Computed properties of TaW4N5 (Amm2)

The starting structure is that of WN (P-6m2), with 1/5 of the W replaced by Ta in one ordered arrangement.

How was it computed?
The geometry is from r2SCAN (our DFT code, 500 eV cutoff) under symmetry constraints. Values from the hybrid HSE06 (our DFT code) follow a separate relaxation.

Computing times, on virtual CPUs of a shared AMD EPYC server
Method | k-points | One run
r2SCAN (our DFT code) | 11×7×7 | 83 s on 1 CPU
r2SCAN+SOC (our DFT code) | 11×7×7 | 2.1 min on 2 CPUs
OFR2 (VASP) | 11×7×7 | not given
HSE06 (our DFT code) | 10×7×7 | 74 s on 8 CPUs
One run is the wall time to compute the 10-atom cell from scratch, at fixed geometry with those k-points, plus any analysis of its bands, orbitals and charges, which differs between methods.

The resistivity is only the part that phonons cause in a perfect, ordered crystal, by the Boltzmann equation with harmonic phonons and no thermal expansion. In tests, half of 74 compounds measured 1.1 to 2 times r2SCAN's value, or 1.2 to 2.1 times PBEsol's, in part from their defects. A quarter measured more, carbides often several times as much, and a few about a third less than was computed. Spin-orbit coupling is left out, and can matter with Ta or W: in tests with Ta, W, Re, Ir and Pt, leaving it out put the resistivity 4 to 36% low. With a mean free path under about 3 nm a real metal's resistivity begins to saturate. That is left out, and may be why PBEsol puts titanium's and vanadium's about 25% high. Vanadium's is 60% high in r2SCAN, which makes its coupling too strong. The mean over directions is the inverse of the mean conductivity, and is near a polycrystal's value. HSE06 tends to make a metal's bands too wide and its moments too large, so a GGA is often nearer to measurement.

What does the calculation predict?
Formation energy (eV/atom): r2SCAN gives −0.395, HSE06 gives −0.269
Volume per atom (Å³): r2SCAN gives 10.29, HSE06 gives 10.16
Resistivity from phonons at 300 K (mean over directions), in μΩ cm: r2SCAN gives 47.7

It has no band gap in r2SCAN, and the states at the Fermi level are mainly W d. It has none in HSE06 either. PBEsol in our DFT code disagrees on the resistivity from phonons at 300 K (mean over directions), giving 35.4 μΩ cm.

What is known of its stability?
At 0 K, r2SCAN finds no imaginary vibration in a supercell of 200 atoms.

Where are the atoms?
The crystal is orthorhombic (Amm2). Its primitive cell in JSON:
{"lattice_angstrom": [[2.8847, 0.0, 0.0], [0.0, 7.1779, 2.4856], [0.0, -7.1779, 2.4856]], "species": ["N", "N", "N", "N", "N", "Ta", "W", "W", "W", "W"], "fractional": [[0.0, 0.7316, 0.3313], [0.0, 0.1342, 0.9331], [0.0, 0.5363, 0.5363], [0.0, 0.9331, 0.1342], [0.0, 0.3313, 0.7316], [0.5, 0.2012, 0.2012], [0.5, 0.401, 0.9974], [0.5, 0.8014, 0.5993], [0.5, 0.5993, 0.8014], [0.5, 0.9974, 0.401]]}